Relaxed structures: TiWC

In TiWC, every Ti atom was replaced by V or Hf. Each began in the structure of TiWC, and the atoms and the lattice relaxed within its symmetry.

TiWC (P31m), relaxed in PBEsol (our DFT code):
{"group": "P31m", "cell": {"a": 5.172, "c": 4.774}, "sites": [["C", "1a", 0, 0, 0.0041], ["C", "2b", "1/3", "2/3", 0.4979], ["Ti", "3c", 0, 0.6624, 0.2479], ["W", "3c", 0, 0.3373, 0.7522]]}

TiWC (P31m), relaxed in optPBE-vdW (VASP):
{"group": "P31m", "cell": {"a": 5.239, "c": 4.82}, "sites": [["C", "1a", 0, 0, 0.0047], ["C", "2b", "1/3", "2/3", 0.4976], ["Ti", "3c", 0, 0.6618, 0.2469], ["W", "3c", 0, 0.3376, 0.7531]]}

TiWC (P31m), relaxed in LDA (GPAW):
{"group": "P31m", "cell": {"a": 5.137, "c": 4.739}, "sites": [["C", "1a", 0, 0, 0.0028], ["C", "2b", "1/3", "2/3", 0.4988], ["Ti", "3c", 0, 0.6623, 0.2477], ["W", "3c", 0, 0.3372, 0.7521]]}

TiWC (P31m), relaxed in r2SCAN+SOC (our DFT code):
{"group": "P31m", "cell": {"a": 5.204, "c": 4.792}, "sites": [["C", "1a", 0, 0, 0.0036], ["C", "2b", "1/3", "2/3", 0.4982], ["Ti", "3c", 0, 0.6619, 0.2468], ["W", "3c", 0, 0.3381, 0.7532]]}

TiWC (P31m), relaxed in HSE06 (our DFT code):
{"group": "P31m", "cell": {"a": 5.181, "c": 4.772}, "sites": [["C", "1a", 0, 0, 0.0049], ["C", "2b", "1/3", "2/3", 0.4971], ["Ti", "3c", 0, 0.6617, 0.2467], ["W", "3c", 0, 0.3389, 0.7536]]}

VWC (P31m), relaxed in PBEsol (our DFT code):
{"group": "P31m", "cell": {"a": 5.076, "c": 4.623}, "sites": [["C", "1a", 0, 0, 0.0202], ["C", "2b", "1/3", "2/3", 0.4849], ["V", "3c", 0, 0.6606, 0.2475], ["W", "3c", 0, 0.3358, 0.7558]]}

VWC (P31m), relaxed in r2SCAN+SOC (our DFT code):
{"group": "P31m", "cell": {"a": 5.102, "c": 4.637}, "sites": [["C", "1a", 0, 0, 0.0203], ["C", "2b", "1/3", "2/3", 0.4851], ["V", "3c", 0, 0.6582, 0.2456], ["W", "3c", 0, 0.3369, 0.7576]]}

VWC (P31m), relaxed in HSE06 (our DFT code):
{"group": "P31m", "cell": {"a": 5.083, "c": 4.599}, "sites": [["C", "1a", 0, 0, 0.0222], ["C", "2b", "1/3", "2/3", 0.4837], ["V", "3c", 0, 0.6551, 0.2437], ["W", "3c", 0, 0.3384, 0.7598]]}

HfWC (P31m), relaxed in optPBE-vdW (VASP):
{"group": "P31m", "cell": {"a": 5.439, "c": 4.992}, "sites": [["C", "1a", 0, 0, 0.978], ["C", "2b", "1/3", "2/3", 0.5177], ["Hf", "3c", 0, 0.6646, 0.2447], ["W", "3c", 0, 0.3385, 0.7508]]}

HfWC (P31m), relaxed in LDA (GPAW):
{"group": "P31m", "cell": {"a": 5.329, "c": 4.921}, "sites": [["C", "1a", 0, 0, 0.9759], ["C", "2b", "1/3", "2/3", 0.5197], ["Hf", "3c", 0, 0.6646, 0.2453], ["W", "3c", 0, 0.3381, 0.7496]]}

HfWC (P31m), relaxed in r2SCAN+SOC (our DFT code):
{"group": "P31m", "cell": {"a": 5.4, "c": 4.962}, "sites": [["C", "1a", 0, 0, 0.9775], ["C", "2b", "1/3", "2/3", 0.5178], ["Hf", "3c", 0, 0.6648, 0.2448], ["W", "3c", 0, 0.339, 0.7508]]}

VWC (P31m), held on the lattice of TiWC, relaxed in r2SCAN (our DFT code):
{"group": "P31m", "cell": {"a": 5.205, "c": 4.791}, "sites": [["C", "1a", 0, 0, 0.0156], ["C", "2b", "1/3", "2/3", 0.4878], ["V", "3c", 0, 0.6589, 0.2474], ["W", "3c", 0, 0.337, 0.7556]]}

VWC (P31m), held on the lattice of TiWC, relaxed in PBEsol (our DFT code):
{"group": "P31m", "cell": {"a": 5.172, "c": 4.774}, "sites": [["C", "1a", 0, 0, 0.0156], ["C", "2b", "1/3", "2/3", 0.4874], ["V", "3c", 0, 0.6625, 0.2504], ["W", "3c", 0, 0.3351, 0.7527]]}

VWC (P31m), held on the lattice of TiWC, relaxed in r2SCAN+SOC (our DFT code):
{"group": "P31m", "cell": {"a": 5.204, "c": 4.792}, "sites": [["C", "1a", 0, 0, 0.0157], ["C", "2b", "1/3", "2/3", 0.4877], ["V", "3c", 0, 0.6592, 0.2477], ["W", "3c", 0, 0.3367, 0.7553]]}

VWC (P31m), held on the lattice of TiWC, relaxed in HSE06 (our DFT code):
{"group": "P31m", "cell": {"a": 5.181, "c": 4.772}, "sites": [["C", "1a", 0, 0, 0.0172], ["C", "2b", "1/3", "2/3", 0.4861], ["V", "3c", 0, 0.6548, 0.2451], ["W", "3c", 0, 0.3393, 0.7584]]}
